Relaxed structures: In2GaAl3P6

In In2GaAl3P6, one In atom in 6 (site 1 of 2) was replaced by Si, Hf or Pb. All runs used one cell of 36 atoms, in which the atoms and the lattice relaxed.

In2GaAl3P6 (P3m1), relaxed in r2SCAN (VASP):
{"group": "P3m1", "cell": {"a": 3.953, "c": 19.591}, "sites": [["Al", "1b", "1/3", "2/3", 0.0065], ["Al", "1b", "1/3", "2/3", 0.6669], ["Al", "1c", "2/3", "1/3", 0.1665], ["Ga", "1b", "1/3", "2/3", 0.3264], ["In", "1c", "2/3", "1/3", 0.4957], ["In", "1c", "2/3", "1/3", 0.8352], ["P", "1b", "1/3", "2/3", 0.2051], ["P", "1b", "1/3", "2/3", 0.5464], ["P", "1b", "1/3", "2/3", 0.886], ["P", "1c", "2/3", "1/3", 0.045], ["P", "1c", "2/3", "1/3", 0.3654], ["P", "1c", "2/3", "1/3", 0.7049]]}

In2GaAl3P6 (P3m1), relaxed in PBEsol (VASP):
{"group": "P3m1", "cell": {"a": 3.946, "c": 19.537}, "sites": [["Al", "1b", "1/3", "2/3", 0.333], ["Al", "1b", "1/3", "2/3", 0.9935], ["Al", "1c", "2/3", "1/3", 0.8333], ["Ga", "1b", "1/3", "2/3", 0.6733], ["In", "1c", "2/3", "1/3", 0.1649], ["In", "1c", "2/3", "1/3", 0.5045], ["P", "1b", "1/3", "2/3", 0.1143], ["P", "1b", "1/3", "2/3", 0.4539], ["P", "1b", "1/3", "2/3", 0.7947], ["P", "1c", "2/3", "1/3", 0.295], ["P", "1c", "2/3", "1/3", 0.6346], ["P", "1c", "2/3", "1/3", 0.955]]}

Si substituting for In (site 1 of 2) in In2GaAl3P6 (P3m1), 1 in 6, relaxed in r2SCAN (VASP):
{"group": "P31m", "cell": {"a": 6.823, "c": 19.399}, "sites": [["Al", "1a", 0, 0, 0.1679], ["Al", "2b", "1/3", "2/3", 0.1638], ["Al", "3c", 0, 0.6692, 0.6699], ["Al", "3c", 0, 0.6727, 0.005], ["Ga", "3c", 0, 0.6644, 0.3265], ["In", "1a", 0, 0, 0.494], ["In", "2b", "1/3", "2/3", 0.4981], ["In", "2b", "1/3", "2/3", 0.8349], ["P", "1a", 0, 0, 0.0458], ["P", "1a", 0, 0, 0.3634], ["P", "1a", 0, 0, 0.7177], ["P", "2b", "1/3", "2/3", 0.04], ["P", "2b", "1/3", "2/3", 0.3664], ["P", "2b", "1/3", "2/3", 0.7049], ["P", "3c", 0, 0.6645, 0.2034], ["P", "3c", 0, 0.671, 0.5491], ["P", "3c", 0, 0.6948, 0.8817], ["Si", "1a", 0, 0, 0.8382]]}

Si substituting for In (site 1 of 2) in In2GaAl3P6 (P3m1), 1 in 6, relaxed in PBEsol (VASP):
{"group": "P31m", "cell": {"a": 6.814, "c": 19.319}, "sites": [["Al", "1a", 0, 0, 0.8312], ["Al", "2b", "1/3", "2/3", 0.836], ["Al", "3c", 0, 0.3269, 0.9946], ["Al", "3c", 0, 0.3304, 0.3299], ["Ga", "3c", 0, 0.3361, 0.6733], ["In", "1a", 0, 0, 0.5067], ["In", "2b", "1/3", "2/3", 0.1654], ["In", "2b", "1/3", "2/3", 0.5016], ["P", "1a", 0, 0, 0.2821], ["P", "1a", 0, 0, 0.6372], ["P", "1a", 0, 0, 0.9539], ["P", "2b", "1/3", "2/3", 0.2953], ["P", "2b", "1/3", "2/3", 0.6335], ["P", "2b", "1/3", "2/3", 0.9602], ["P", "3c", 0, 0.3057, 0.1187], ["P", "3c", 0, 0.3282, 0.4511], ["P", "3c", 0, 0.3358, 0.7964], ["Si", "1a", 0, 0, 0.1624]]}

Hf substituting for In (site 1 of 2) in In2GaAl3P6 (P3m1), 1 in 6, spin-polarized, relaxed in r2SCAN (VASP):
{"group": "P31m", "cell": {"a": 6.851, "c": 19.608}, "sites": [["Al", "1a", 0, 0, 0.8324], ["Al", "2b", "1/3", "2/3", 0.833], ["Al", "3c", 0, 0.3328, 0.9917], ["Al", "3c", 0, 0.3347, 0.3342], ["Ga", "3c", 0, 0.3334, 0.6734], ["Hf", "1a", 0, 0, 0.166], ["In", "1a", 0, 0, 0.5048], ["In", "2b", "1/3", "2/3", 0.1647], ["In", "2b", "1/3", "2/3", 0.5054], ["P", "1a", 0, 0, 0.2964], ["P", "1a", 0, 0, 0.6351], ["P", "1a", 0, 0, 0.9538], ["P", "2b", "1/3", "2/3", 0.2954], ["P", "2b", "1/3", "2/3", 0.6353], ["P", "2b", "1/3", "2/3", 0.9549], ["P", "3c", 0, 0.3243, 0.1129], ["P", "3c", 0, 0.3337, 0.795], ["P", "3c", 0, 0.3339, 0.4542]]}

Hf substituting for In (site 1 of 2) in In2GaAl3P6 (P3m1), 1 in 6, spin-polarized, relaxed in PBEsol (VASP):
{"group": "P31m", "cell": {"a": 6.835, "c": 19.557}, "sites": [["Al", "1a", 0, 0, 0.832], ["Al", "2b", "1/3", "2/3", 0.8326], ["Al", "3c", 0, 0.665, 0.3342], ["Al", "3c", 0, 0.6674, 0.9914], ["Ga", "3c", 0, 0.6666, 0.6731], ["Hf", "1a", 0, 0, 0.1669], ["In", "1a", 0, 0, 0.505], ["In", "2b", "1/3", "2/3", 0.1649], ["In", "2b", "1/3", "2/3", 0.5057], ["P", "1a", 0, 0, 0.2967], ["P", "1a", 0, 0, 0.6351], ["P", "1a", 0, 0, 0.9536], ["P", "2b", "1/3", "2/3", 0.2952], ["P", "2b", "1/3", "2/3", 0.6354], ["P", "2b", "1/3", "2/3", 0.9549], ["P", "3c", 0, 0.666, 0.4546], ["P", "3c", 0, 0.6662, 0.7947], ["P", "3c", 0, 0.6766, 0.113]]}

Pb substituting for In (site 1 of 2) in In2GaAl3P6 (P3m1), 1 in 6, spin-polarized, relaxed in r2SCAN (VASP):
{"group": "P31m", "cell": {"a": 6.855, "c": 19.747}, "sites": [["Al", "1a", 0, 0, 0.1665], ["Al", "2b", "1/3", "2/3", 0.1681], ["Al", "3c", 0, 0.6636, 0.0095], ["Al", "3c", 0, 0.6643, 0.6639], ["Ga", "3c", 0, 0.6681, 0.3263], ["In", "1a", 0, 0, 0.4963], ["In", "2b", "1/3", "2/3", 0.4932], ["In", "2b", "1/3", "2/3", 0.8341], ["P", "1a", 0, 0, 0.0454], ["P", "1a", 0, 0, 0.3662], ["P", "1a", 0, 0, 0.6957], ["P", "2b", "1/3", "2/3", 0.0478], ["P", "2b", "1/3", "2/3", 0.3643], ["P", "2b", "1/3", "2/3", 0.7042], ["P", "3c", 0, 0.651, 0.8901], ["P", "3c", 0, 0.6636, 0.5445], ["P", "3c", 0, 0.6676, 0.2057], ["Pb", "1a", 0, 0, 0.8356]]}

Pb substituting for In (site 1 of 2) in In2GaAl3P6 (P3m1), 1 in 6, spin-polarized, relaxed in PBEsol (VASP):
{"group": "P31m", "cell": {"a": 6.84, "c": 19.683}, "sites": [["Al", "1a", 0, 0, 0.8335], ["Al", "2b", "1/3", "2/3", 0.8317], ["Al", "3c", 0, 0.6636, 0.9904], ["Al", "3c", 0, 0.6643, 0.3359], ["Ga", "3c", 0, 0.6682, 0.6734], ["In", "1a", 0, 0, 0.5037], ["In", "2b", "1/3", "2/3", 0.1664], ["In", "2b", "1/3", "2/3", 0.507], ["P", "1a", 0, 0, 0.3032], ["P", "1a", 0, 0, 0.6336], ["P", "1a", 0, 0, 0.9549], ["P", "2b", "1/3", "2/3", 0.2958], ["P", "2b", "1/3", "2/3", 0.6357], ["P", "2b", "1/3", "2/3", 0.9524], ["P", "3c", 0, 0.6508, 0.1103], ["P", "3c", 0, 0.6636, 0.4556], ["P", "3c", 0, 0.6677, 0.794], ["Pb", "1a", 0, 0, 0.1643]]}
